Relaxed structures: Ag3PS4

In Ag3PS4, one P atom in 4 was replaced by V, Rh or Ir. All runs used one cell of 32 atoms, in which the atoms and the lattice relaxed.

Ag3PS4 (Pmn21), relaxed in r2SCAN+SOC:
{"group": "Pmn2_1", "cell": {"a": 7.639, "b": 6.888, "c": 6.532}, "sites": [["Ag", "2a", 0, 0.145, 0.9986], ["Ag", "4b", 0.2268, 0.3024, 0.4509], ["P", "2a", 0, 0.8073, 0.4744], ["S", "2a", 0, 0.0802, 0.6034], ["S", "2a", 0, 0.8084, 0.161], ["S", "4b", 0.2206, 0.6595, 0.5732]]}

V substituting for P in Ag3PS4 (Pmn21), 1 in 4, relaxed in HSE06:
32
Lattice="0 6.89 6.6421 0 -6.8645 6.6156 7.763 0.0127 6.6289" pbc="T T T"
S 0 -0.683 2.661
V 0 1.314 3.439
S 0 -5.604 5.567
S 0 1.333 5.572
S 3.869 0.657 5.999
S 2.155 -2.19 6.113
Ag 0 5.819 6.748
Ag 2.073 -4.657 6.849
P 3.88 -1.253 6.758
Ag 0 -0.866 6.881
Ag 1.998 2.122 6.981
S 3.937 -1.253 8.802
S 3.826 5.624 8.815
S 1.786 -4.557 9.36
S 0 -0.653 9.433
S 5.977 2.32 9.373
S 1.682 2.251 9.485
Ag 3.877 -5.893 10.05
Ag 3.886 0.984 10.063
Ag 5.93 -2.159 10.215
Ag 1.964 -2.142 10.194
P 0 1.265 10.164
Ag 1.833 4.719 10.228
Ag 5.799 4.735 10.207
S 3.894 0.67 12.628
S 2.227 -2.272 12.712
S 5.608 -2.177 12.742
S 5.536 4.605 12.725
P 3.883 -1.24 13.387
Ag 5.69 -4.644 13.478
Ag 5.765 2.135 13.61
S 6.081 2.264 16.114

V substituting for P in Ag3PS4 (Pmn21), 1 in 4, relaxed in PBEsol:
32
Lattice="0 6.7515 6.5429 0 -6.7146 6.5043 7.5656 0.0185 6.5236" pbc="T T T"
S 0 -0.697 2.556
V 0 1.302 3.365
S 0 -5.506 5.535
S 0 1.308 5.515
S 3.767 0.71 5.873
S 2.033 -2.143 6
P 3.783 -1.21 6.647
Ag 0 5.651 6.63
Ag 2.024 -4.534 6.735
Ag 0 -0.815 6.797
Ag 1.931 2.078 6.89
S 3.865 -1.22 8.703
S 3.701 5.513 8.722
S 1.804 -4.42 9.179
S 5.762 2.314 9.198
S 0 -0.694 9.273
S 1.69 2.234 9.33
Ag 3.773 -5.773 9.895
Ag 3.793 0.96 9.914
Ag 1.94 -2.091 10.036
P 0 1.233 10.019
Ag 5.82 -2.107 10.068
Ag 1.746 4.626 10.087
Ag 5.626 4.642 10.055
S 3.799 0.728 12.397
S 2.129 -2.256 12.486
S 5.532 -2.124 12.524
S 5.436 4.477 12.505
P 3.783 -1.192 13.171
Ag 5.542 -4.515 13.259
Ag 5.635 2.096 13.414
S 5.876 2.252 15.854

V substituting for P in Ag3PS4 (Pmn21), 1 in 4, relaxed in r2SCAN:
32
Lattice="0 6.858 6.6337 0 -6.8197 6.5938 7.6736 0.0192 6.6138" pbc="T T T"
S 0 -0.672 2.603
V 0 1.329 3.419
Ag 1.772 -2.132 3.602
S 0 -5.577 5.57
S 0 1.34 5.572
S 3.825 0.657 5.953
S 2.095 -2.186 6.101
P 3.834 -1.25 6.738
Ag 0 5.747 6.715
Ag 2.075 -4.635 6.843
Ag 0 -0.827 6.878
Ag 1.981 2.079 6.993
S 3.908 -1.238 8.783
S 3.765 5.601 8.803
S 1.798 -4.482 9.321
S 5.876 2.357 9.34
S 0 -0.642 9.407
S 1.682 2.275 9.471
Ag 3.826 -5.848 10.004
Ag 3.848 0.991 10.024
Ag 1.95 -2.102 10.183
Ag 5.902 -2.113 10.216
P 0 1.276 10.156
Ag 5.723 4.737 10.203
S 3.849 0.676 12.567
S 2.193 -2.289 12.673
S 5.579 -2.167 12.714
S 5.48 4.55 12.693
P 3.839 -1.231 13.352
Ag 5.599 -4.616 13.456
Ag 5.693 2.099 13.607
S 5.992 2.295 16.085

V substituting for P in Ag3PS4 (Pmn21), 1 in 4, relaxed in r2SCAN+SOC:
32
Lattice="0 6.8548 6.6319 0 -6.8174 6.5929 7.6728 0.0187 6.6124" pbc="T T T"
S 0 -0.675 2.603
V 0 1.327 3.418
Ag 1.772 -2.132 3.603
S 0 -5.575 5.568
S 0 1.338 5.571
S 3.824 0.659 5.952
S 2.095 -2.186 6.1
P 3.834 -1.249 6.737
Ag 0 5.745 6.714
Ag 2.075 -4.633 6.842
Ag 0 -0.828 6.877
Ag 1.979 2.08 6.99
S 3.909 -1.238 8.782
S 3.764 5.599 8.802
S 1.798 -4.482 9.319
S 5.875 2.354 9.338
S 0 -0.646 9.405
S 1.682 2.273 9.468
Ag 3.826 -5.846 10.003
Ag 3.846 0.99 10.023
Ag 1.951 -2.103 10.18
Ag 5.901 -2.113 10.216
P 0 1.274 10.153
Ag 5.722 4.733 10.199
S 3.849 0.677 12.565
S 2.191 -2.287 12.67
S 5.578 -2.167 12.712
S 5.481 4.549 12.689
P 3.838 -1.23 13.349
Ag 5.598 -4.615 13.454
Ag 5.693 2.099 13.603
S 5.991 2.292 16.08

Rh substituting for P in Ag3PS4 (Pmn21), 1 in 4, relaxed in HSE06:
32
Lattice="0 6.8945 6.6023 0 -6.8741 6.5809 7.8094 0.0102 6.5916" pbc="T T T"
S 0 -0.735 2.658
Rh 0 1.322 3.409
S 0 -5.573 5.537
S 0 1.31 5.593
S 3.894 0.643 5.957
S 2.196 -2.221 6.092
P 3.911 -1.264 6.727
Ag 0 5.869 6.723
Ag 2.101 -4.694 6.836
Ag 0 -0.887 6.827
Ag 2.015 2.129 6.895
S 3.968 -1.254 8.776
S 3.842 5.63 8.787
S 1.837 -4.548 9.326
S 5.972 2.336 9.337
S 0 -0.664 9.386
S 1.682 2.249 9.405
Ag 3.923 -5.866 9.971
Ag 3.886 1.018 9.981
Ag 1.991 -2.14 10.123
P 0 1.263 10.095
Ag 5.819 4.744 10.134
Ag 5.982 -2.18 10.162
Ag 1.828 4.704 10.173
S 3.915 0.653 12.549
S 2.226 -2.259 12.651
S 5.613 -2.211 12.683
S 5.584 4.626 12.661
P 3.898 -1.254 13.319
Ag 5.708 -4.684 13.428
Ag 5.795 2.139 13.486
S 6.128 2.259 15.996

Rh substituting for P in Ag3PS4 (Pmn21), 1 in 4, relaxed in PBEsol:
32
Lattice="0 6.7644 6.4937 0 -6.7282 6.4557 7.6207 0.0181 6.4747" pbc="T T T"
S 0 -0.721 2.556
Rh 0 1.339 3.336
S 0 -5.483 5.506
S 0 1.308 5.531
S 3.796 0.686 5.802
S 2.072 -2.175 5.974
P 3.818 -1.226 6.605
Ag 0 5.691 6.593
Ag 2.074 -4.572 6.696
Ag 0 -0.821 6.736
Ag 1.971 2.07 6.804
S 3.91 -1.215 8.668
S 3.711 5.531 8.687
S 1.856 -4.41 9.122
S 5.765 2.336 9.141
S 0 -0.712 9.218
S 1.686 2.239 9.242
Ag 3.833 -5.731 9.768
Ag 3.788 1.015 9.787
Ag 1.976 -2.09 9.946
P 0 1.227 9.944
Ag 5.897 -2.128 9.995
Ag 1.724 4.618 10.014
Ag 5.645 4.656 9.965
S 3.825 0.704 12.277
S 2.132 -2.247 12.405
S 5.549 -2.156 12.449
S 5.489 4.499 12.424
P 3.803 -1.208 13.08
Ag 5.546 -4.554 13.171
Ag 5.65 2.088 13.279
S 5.935 2.257 15.717

Rh substituting for P in Ag3PS4 (Pmn21), 1 in 4, relaxed in r2SCAN:
32
Lattice="0 6.8728 6.5851 0 -6.8342 6.5448 7.7225 0.0193 6.5649" pbc="T T T"
S 0 -0.699 2.589
Rh 0 1.354 3.403
Ag 1.748 -2.142 3.578
S 0 -5.551 5.54
S 0 1.337 5.602
S 3.852 0.631 5.879
S 2.135 -2.222 6.071
P 3.866 -1.266 6.695
Ag 0 5.79 6.669
Ag 2.124 -4.68 6.809
Ag 0 -0.843 6.814
Ag 5.598 2.174 6.829
Ag 2.023 2.07 6.909
S 3.941 -1.232 8.747
S 3.782 5.622 8.767
S 1.844 -4.472 9.264
S 5.879 2.382 9.284
S 0 -0.649 9.352
S 1.678 2.287 9.385
Ag 3.874 -5.8 9.871
Ag 3.848 1.054 9.891
Ag 1.978 -2.106 10.094
Ag 5.974 -2.122 10.143
P 0 1.278 10.081
Ag 5.745 4.748 10.114
S 3.87 0.65 12.444
S 2.193 -2.284 12.596
S 5.588 -2.203 12.636
S 5.529 4.569 12.616
P 3.856 -1.247 13.26
Ag 5.7 2.089 13.474
S 6.044 2.307 15.95

Rh substituting for P in Ag3PS4 (Pmn21), 1 in 4, relaxed in r2SCAN+SOC:
32
Lattice="0 6.8689 6.5851 0 -6.8313 6.5457 7.7216 0.0188 6.5654" pbc="T T T"
S 0 -0.706 2.59
Rh 0 1.35 3.4
Ag 1.749 -2.147 3.578
S 0 -5.549 5.541
S 0 1.333 5.601
S 3.851 0.635 5.883
S 2.135 -2.22 6.071
P 3.866 -1.263 6.696
Ag 0 5.789 6.672
Ag 2.121 -4.675 6.81
Ag 0 -0.844 6.815
Ag 2.017 2.073 6.907
S 3.942 -1.23 8.747
S 3.779 5.62 8.767
S 1.845 -4.471 9.264
S 5.876 2.379 9.284
S 0 -0.654 9.353
S 1.679 2.282 9.384
Ag 3.874 -5.798 9.879
Ag 3.847 1.052 9.899
Ag 1.982 -2.107 10.093
Ag 5.972 -2.128 10.144
P 0 1.274 10.08
Ag 5.74 4.744 10.112
S 3.871 0.654 12.448
S 2.192 -2.28 12.595
S 5.587 -2.201 12.636
S 5.53 4.57 12.614
P 3.855 -1.245 13.261
Ag 5.6 -4.656 13.376
Ag 5.705 2.092 13.472
S 6.042 2.301 15.949

Ir substituting for P in Ag3PS4 (Pmn21), 1 in 4, relaxed in HSE06:
32
Lattice="0 6.9005 6.6104 0 -6.8792 6.5879 7.8186 0.0107 6.5991" pbc="T T T"
S 0 -0.747 2.659
Ir 0 1.32 3.408
S 0 -5.579 5.541
S 0 1.319 5.605
S 3.898 0.643 5.965
S 2.198 -2.219 6.101
P 3.915 -1.263 6.735
Ag 0 5.874 6.72
Ag 2.105 -4.695 6.829
Ag 0 -0.893 6.834
Ag 2.03 2.137 6.907
S 3.973 -1.256 8.783
S 3.845 5.634 8.795
S 1.842 -4.549 9.332
S 5.976 2.341 9.344
S 0 -0.663 9.396
S 1.682 2.249 9.418
Ag 3.938 -5.882 9.987
Ag 3.881 1.008 9.998
Ag 1.992 -2.128 10.141
P 0 1.264 10.107
Ag 5.974 -2.187 10.18
Ag 1.844 4.703 10.192
Ag 5.827 4.762 10.153
S 3.921 0.654 12.564
S 2.232 -2.26 12.665
S 5.62 -2.208 12.7
S 5.586 4.63 12.676
P 3.903 -1.253 13.334
Ag 5.714 -4.684 13.429
Ag 5.789 2.147 13.506
S 6.137 2.259 16.017

Ir substituting for P in Ag3PS4 (Pmn21), 1 in 4, relaxed in PBEsol:
32
Lattice="0 6.7701 6.502 0 -6.7317 6.4615 7.626 0.0192 6.4817" pbc="T T T"
S 0 -0.737 2.562
Ir 0 1.332 3.334
S 0 -5.484 5.508
S 0 1.312 5.538
S 3.797 0.687 5.808
S 2.074 -2.173 5.984
P 3.821 -1.225 6.613
Ag 0 5.702 6.595
Ag 2.078 -4.575 6.695
Ag 0 -0.83 6.743
Ag 1.984 2.08 6.812
S 3.913 -1.215 8.675
S 3.713 5.536 8.695
S 1.857 -4.409 9.13
S 0 -0.708 9.225
S 5.769 2.342 9.15
S 1.685 2.241 9.25
Ag 3.843 -5.742 9.78
Ag 3.783 1.009 9.8
Ag 1.975 -2.076 9.963
Ag 5.88 -2.135 10.013
P 0 1.23 9.954
Ag 1.746 4.616 10.034
Ag 5.651 4.675 9.983
S 3.829 0.706 12.29
S 2.134 -2.245 12.419
S 5.493 4.506 12.439
S 5.552 -2.154 12.466
P 3.805 -1.206 13.094
Ag 5.548 -4.556 13.176
Ag 5.642 2.1 13.293
S 5.941 2.26 15.732

Ir substituting for P in Ag3PS4 (Pmn21), 1 in 4, relaxed in r2SCAN:
32
Lattice="0 6.88 6.5919 0 -6.8391 6.5491 7.7275 0.0204 6.5705" pbc="T T T"
S 0 -0.707 2.598
Ir 0 1.354 3.402
Ag 1.767 -2.149 3.589
S 0 -5.554 5.541
S 0 1.343 5.607
S 3.853 0.629 5.883
S 2.137 -2.224 6.081
P 3.869 -1.267 6.702
Ag 0 5.804 6.668
Ag 2.131 -4.685 6.804
Ag 0 -0.857 6.812
Ag 2.041 2.08 6.916
S 3.944 -1.233 8.753
S 3.784 5.626 8.774
S 1.844 -4.471 9.272
S 5.883 2.388 9.293
S 0 -0.643 9.354
S 1.677 2.292 9.392
Ag 3.888 -5.812 9.879
Ag 3.84 1.047 9.901
Ag 1.974 -2.089 10.11
P 0 1.283 10.087
Ag 5.753 4.771 10.131
Ag 5.96 -2.129 10.159
S 3.875 0.649 12.453
S 2.195 -2.283 12.608
S 5.533 4.576 12.629
S 5.59 -2.204 12.651
P 3.858 -1.247 13.273
Ag 5.597 -4.665 13.374
Ag 5.687 2.101 13.486
S 6.05 2.312 15.962

Ir substituting for P in Ag3PS4 (Pmn21), 1 in 4, relaxed in r2SCAN+SOC:
32
Lattice="0 6.8757 6.5963 0 -6.8338 6.5522 7.7271 0.021 6.5742" pbc="T T T"
S 0 -0.717 2.596
Ir 0 1.345 3.403
Ag 1.773 -2.152 3.589
S 0 -5.55 5.543
S 0 1.342 5.611
S 3.851 0.637 5.89
S 2.135 -2.217 6.081
P 3.868 -1.262 6.704
Ag 0 5.8 6.671
Ag 2.127 -4.677 6.807
Ag 0 -0.855 6.823
Ag 2.033 2.087 6.921
S 3.944 -1.23 8.755
S 3.783 5.625 8.777
S 1.848 -4.471 9.276
S 5.879 2.384 9.298
S 0 -0.647 9.362
S 1.678 2.287 9.397
Ag 3.888 -5.812 9.895
Ag 3.839 1.043 9.917
Ag 1.979 -2.089 10.112
P 0 1.28 10.094
Ag 5.748 4.765 10.135
Ag 5.954 -2.131 10.163
S 3.876 0.658 12.465
S 2.196 -2.277 12.61
S 5.531 4.578 12.632
S 5.592 -2.196 12.655
P 3.859 -1.241 13.278
Ag 5.601 -4.656 13.381
Ag 5.694 2.108 13.495
S 6.049 2.308 15.971
